Relaxed structures: LiCaCu4

The amount of Zr in strained LiCaCu4 was varied, by putting it in place of one Ca atom in cells of 36 and 24 atoms. In each cell the atoms and the lattice normal to the strained plane relaxed.

LiCaCu4 (Cmmm), under +0.5% of biaxial strain in the (100) plane ({11-20} on the underlying hexagonal axes), relaxed in PBE (GPAW) (doubtful):
{"group": "Cmmm", "cell": {"a": 5.015, "b": 9.297, "c": 4.195}, "sites": [["Ca", "2a", 0, 0, 0], ["Cu", "4f", 0.25, 0.25, 0.5], ["Cu", "4i", 0, 0.3142, 0], ["Li", "2c", 0, 0.5, 0.5]]}

LiCaCu4 (Cmmm), under +0.5% of biaxial strain in the (100) plane ({11-20} on the underlying hexagonal axes), relaxed in LDA (SIESTA):
{"group": "Cmmm", "cell": {"a": 4.725, "b": 9.297, "c": 4.195}, "sites": [["Ca", "2a", 0, 0, 0], ["Cu", "4f", 0.25, 0.25, 0.5], ["Cu", "4i", 0, 0.3042, 0], ["Li", "2c", 0, 0.5, 0.5]]}

Zr substituting for Ca in LiCaCu4 (Cmmm), under +0.5% of biaxial strain in the (100) plane ({11-20} on the underlying hexagonal axes), 16.7% Zr, relaxed in PBE (GPAW):
{"group": "Cmmm", "cell": {"a": 9.297, "b": 14.958, "c": 8.391}, "sites": [["Ca", "2d", 0, 0, 0.5], ["Ca", "4i", 0, 0.3341, 0], ["Ca", "4j", 0, 0.3338, 0.5], ["Cu", "4g", 0.1977, 0.5, 0], ["Cu", "4h", 0.187, 0.5, 0.5], ["Cu", "8m", 0.25, 0.25, 0.2426], ["Cu", "8p", 0.1649, 0.1603, 0], ["Cu", "8q", 0.1903, 0.1687, 0.5], ["Cu", "16r", 0.2412, 0.0824, 0.2498], ["Li", "4l", 0, 0.5, 0.2476], ["Li", "8n", 0, 0.1654, 0.2542], ["Zr", "2a", 0, 0, 0]]}

Zr substituting for Ca in LiCaCu4 (Cmmm), under +0.5% of biaxial strain in the (100) plane ({11-20} on the underlying hexagonal axes), 16.7% Zr, relaxed in LDA (SIESTA):
{"group": "Cmmm", "cell": {"a": 9.297, "b": 14.097, "c": 8.391}, "sites": [["Ca", "2d", 0, 0, 0.5], ["Ca", "4i", 0, 0.3355, 0], ["Ca", "4j", 0, 0.3329, 0.5], ["Cu", "4g", 0.2046, 0.5, 0], ["Cu", "4h", 0.1959, 0.5, 0.5], ["Cu", "8m", 0.25, 0.25, 0.2457], ["Cu", "8p", 0.1761, 0.1634, 0], ["Cu", "8q", 0.1971, 0.1674, 0.5], ["Cu", "16r", 0.2414, 0.0829, 0.2494], ["Li", "4l", 0, 0.5, 0.251], ["Li", "8n", 0, 0.1657, 0.2502], ["Zr", "2a", 0, 0, 0]]}

Zr substituting for Ca in LiCaCu4 (Cmmm), under +0.5% of biaxial strain in the (100) plane ({11-20} on the underlying hexagonal axes), 25% Zr, relaxed in PBE (GPAW) (doubtful):
{"group": "Fmmm", "cell": {"a": 8.391, "b": 9.915, "c": 18.595}, "sites": [["Ca", "4b", 0, 0, 0.5], ["Ca", "8c", 0, 0.25, 0.25], ["Cu", "8i", 0, 0, 0.1505], ["Cu", "8i", 0, 0, 0.3426], ["Cu", "16m", 0, 0.2397, 0.0851], ["Cu", "32p", 0.247, 0.1242, 0.3791], ["Li", "8d", 0.25, 0, 0.25], ["Li", "8e", 0.25, 0.25, 0], ["Zr", "4a", 0, 0, 0]]}

Zr substituting for Ca in LiCaCu4 (Cmmm), under +0.5% of biaxial strain in the (100) plane ({11-20} on the underlying hexagonal axes), 25% Zr, relaxed in LDA (SIESTA):
{"group": "Fmmm", "cell": {"a": 8.391, "b": 9.361, "c": 18.595}, "sites": [["Ca", "4b", 0, 0, 0.5], ["Ca", "8c", 0, 0.25, 0.25], ["Cu", "8i", 0, 0, 0.1473], ["Cu", "8i", 0, 0, 0.3481], ["Cu", "16m", 0, 0.2432, 0.0895], ["Cu", "32p", 0.2483, 0.1246, 0.3789], ["Li", "8d", 0.25, 0, 0.25], ["Li", "8e", 0.25, 0.25, 0], ["Zr", "4a", 0, 0, 0]]}
